Relaxed structures: Sr2SnO4

Biaxial strain was applied to Sr2SnO4 in the (100) plane. Positive strain is tensile. The atoms and the rest of the lattice relaxed, so that the only stress is the imposed one.

Sr2SnO4 (Cmce), relaxed in mBEEF (VASP):
{"group": "Cmce", "cell": {"a": 5.754, "b": 12.574, "c": 5.85}, "sites": [["O", "8e", 0.25, 0.0181, 0.25], ["O", "8f", 0, 0.1624, 0.9496], ["Sn", "4a", 0, 0, 0], ["Sr", "8f", 0, 0.1471, 0.5137]]}

Sr2SnO4 (Cmce), -1% biaxial strain in the (100) plane, relaxed in HSE06 (our DFT code):
{"group": "Cmce", "cell": {"a": 5.761, "b": 12.349, "c": 5.757}, "sites": [["O", "8e", 0.25, 0.0178, 0.75], ["O", "8f", 0, 0.1633, 0.0501], ["Sn", "4a", 0, 0, 0], ["Sr", "8f", 0, 0.1466, 0.4869]]}

Sr2SnO4 (Cmce), -1% biaxial strain in the (100) plane, relaxed in PBEsol (our DFT code):
{"group": "Cmce", "cell": {"a": 5.757, "b": 12.277, "c": 5.778}, "sites": [["O", "8e", 0.25, 0.0203, 0.25], ["O", "8f", 0, 0.1645, 0.945], ["Sn", "4a", 0, 0, 0], ["Sr", "8f", 0, 0.1464, 0.5141]]}

Sr2SnO4 (Cmce), -1% biaxial strain in the (100) plane, relaxed in r2SCAN (our DFT code):
{"group": "Cmce", "cell": {"a": 5.763, "b": 12.409, "c": 5.749}, "sites": [["O", "8e", 0.25, 0.016, 0.75], ["O", "8f", 0, 0.1635, 0.0453], ["Sn", "4a", 0, 0, 0], ["Sr", "8f", 0, 0.1465, 0.4882]]}

Sr2SnO4 (Cmce), -1% biaxial strain in the (100) plane, relaxed in r2SCAN+D3(BJ) (our DFT code):
{"group": "Cmce", "cell": {"a": 5.741, "b": 12.376, "c": 5.728}, "sites": [["O", "8e", 0.25, 0.0158, 0.75], ["O", "8f", 0, 0.1638, 0.0444], ["Sn", "4a", 0, 0, 0], ["Sr", "8f", 0, 0.1466, 0.4886]]}

Sr2SnO4 (Cmce), -1% biaxial strain in the (100) plane, relaxed in mBEEF (VASP):
{"group": "Cmce", "cell": {"a": 5.799, "b": 12.449, "c": 5.791}, "sites": [["O", "8e", 0.25, 0.0176, 0.75], ["O", "8f", 0, 0.1631, 0.0491], ["Sn", "4a", 0, 0, 0], ["Sr", "8f", 0, 0.1467, 0.4875]]}

Sr2SnO4 (Cmce), -2% biaxial strain in the (100) plane, relaxed in HSE06 (our DFT code):
{"group": "Cmce", "cell": {"a": 5.809, "b": 12.225, "c": 5.699}, "sites": [["O", "8e", 0.25, 0.0172, 0.75], ["O", "8f", 0, 0.1641, 0.0487], ["Sn", "4a", 0, 0, 0], ["Sr", "8f", 0, 0.1461, 0.4879]]}

Sr2SnO4 (Cmce), -2% biaxial strain in the (100) plane, relaxed in PBEsol (our DFT code):
{"group": "Cmce", "cell": {"a": 5.807, "b": 12.153, "c": 5.719}, "sites": [["O", "8e", 0.25, 0.0196, 0.75], ["O", "8f", 0, 0.1653, 0.0537], ["Sn", "4a", 0, 0, 0], ["Sr", "8f", 0, 0.1459, 0.4869]]}

Sr2SnO4 (Cmce), -2% biaxial strain in the (100) plane, relaxed in r2SCAN (our DFT code):
{"group": "Cmce", "cell": {"a": 5.811, "b": 12.284, "c": 5.691}, "sites": [["O", "8e", 0.25, 0.0153, 0.75], ["O", "8f", 0, 0.1643, 0.0435], ["Sn", "4a", 0, 0, 0], ["Sr", "8f", 0, 0.146, 0.4892]]}

Sr2SnO4 (Cmce), -2% biaxial strain in the (100) plane, relaxed in r2SCAN+D3(BJ) (our DFT code):
{"group": "Cmce", "cell": {"a": 5.789, "b": 12.251, "c": 5.671}, "sites": [["O", "8e", 0.25, 0.0149, 0.75], ["O", "8f", 0, 0.1645, 0.0424], ["Sn", "4a", 0, 0, 0], ["Sr", "8f", 0, 0.146, 0.4896]]}

Sr2SnO4 (Cmce), -2% biaxial strain in the (100) plane, relaxed in mBEEF (VASP):
{"group": "Cmce", "cell": {"a": 5.843, "b": 12.323, "c": 5.733}, "sites": [["O", "8e", 0.25, 0.0168, 0.75], ["O", "8f", 0, 0.1639, 0.0474], ["Sn", "4a", 0, 0, 0], ["Sr", "8f", 0, 0.1463, 0.4885]]}

Sr2SnO4 (Cmce), -3% biaxial strain in the (100) plane, relaxed in HSE06 (our DFT code):
{"group": "Cmce", "cell": {"a": 5.859, "b": 12.1, "c": 5.641}, "sites": [["O", "8e", 0.25, 0.0165, 0.75], ["O", "8f", 0, 0.1648, 0.0471], ["Sn", "4a", 0, 0, 0], ["Sr", "8f", 0, 0.1456, 0.489]]}

Sr2SnO4 (Cmce), -3% biaxial strain in the (100) plane, relaxed in PBEsol (our DFT code):
{"group": "Cmce", "cell": {"a": 5.859, "b": 12.029, "c": 5.661}, "sites": [["O", "8e", 0.25, 0.0188, 0.75], ["O", "8f", 0, 0.166, 0.0522], ["Sn", "4a", 0, 0, 0], ["Sr", "8f", 0, 0.1452, 0.4879]]}

Sr2SnO4 (Cmce), -3% biaxial strain in the (100) plane, relaxed in r2SCAN (our DFT code):
{"group": "Cmce", "cell": {"a": 5.86, "b": 12.159, "c": 5.633}, "sites": [["O", "8e", 0.25, 0.0145, 0.75], ["O", "8f", 0, 0.165, 0.0415], ["Sn", "4a", 0, 0, 0], ["Sr", "8f", 0, 0.1454, 0.4903]]}

Sr2SnO4 (Cmce), -3% biaxial strain in the (100) plane, relaxed in r2SCAN+D3(BJ) (our DFT code):
{"group": "Cmce", "cell": {"a": 5.838, "b": 12.126, "c": 5.613}, "sites": [["O", "8e", 0.25, 0.0142, 0.75], ["O", "8f", 0, 0.1652, 0.0406], ["Sn", "4a", 0, 0, 0], ["Sr", "8f", 0, 0.1454, 0.4906]]}

Sr2SnO4 (Cmce), -3% biaxial strain in the (100) plane, relaxed in mBEEF (VASP):
{"group": "Cmce", "cell": {"a": 5.889, "b": 12.197, "c": 5.674}, "sites": [["O", "8e", 0.25, 0.0161, 0.75], ["O", "8f", 0, 0.1647, 0.0457], ["Sn", "4a", 0, 0, 0], ["Sr", "8f", 0, 0.1457, 0.4896]]}

Sr2SnO4 (Cmce), -3% biaxial strain in the (100) plane, other dimensions held, relaxed in HSE06 (our DFT code):
{"group": "Cmce", "cell": {"a": 5.715, "b": 12.1, "c": 5.641}, "sites": [["O", "8e", 0.25, 0.0171, 0.75], ["O", "8f", 0, 0.165, 0.0478], ["Sn", "4a", 0, 0, 0], ["Sr", "8f", 0, 0.1462, 0.4882]]}

Sr2SnO4 (Cmce), -3% biaxial strain in the (100) plane, other dimensions held, relaxed in PBEsol (our DFT code):
{"group": "Cmce", "cell": {"a": 5.709, "b": 12.029, "c": 5.661}, "sites": [["O", "8e", 0.25, 0.0196, 0.75], ["O", "8f", 0, 0.1661, 0.0529], ["Sn", "4a", 0, 0, 0], ["Sr", "8f", 0, 0.1459, 0.487]]}

Sr2SnO4 (Cmce), -3% biaxial strain in the (100) plane, other dimensions held, relaxed in r2SCAN (our DFT code):
{"group": "Cmce", "cell": {"a": 5.718, "b": 12.159, "c": 5.633}, "sites": [["O", "8e", 0.25, 0.0152, 0.75], ["O", "8f", 0, 0.1651, 0.0427], ["Sn", "4a", 0, 0, 0], ["Sr", "8f", 0, 0.1461, 0.4895]]}

Sr2SnO4 (Cmce), -3% biaxial strain in the (100) plane, other dimensions held, relaxed in r2SCAN+D3(BJ) (our DFT code):
{"group": "Cmce", "cell": {"a": 5.695, "b": 12.126, "c": 5.613}, "sites": [["O", "8e", 0.25, 0.0149, 0.75], ["O", "8f", 0, 0.1654, 0.0416], ["Sn", "4a", 0, 0, 0], ["Sr", "8f", 0, 0.1461, 0.4899]]}

Sr2SnO4 (Cmce), -3% biaxial strain in the (100) plane, other dimensions held, relaxed in mBEEF (VASP):
{"group": "Cmce", "cell": {"a": 5.754, "b": 12.197, "c": 5.674}, "sites": [["O", "8e", 0.25, 0.0167, 0.75], ["O", "8f", 0, 0.1648, 0.0464], ["Sn", "4a", 0, 0, 0], ["Sr", "8f", 0, 0.1464, 0.4889]]}
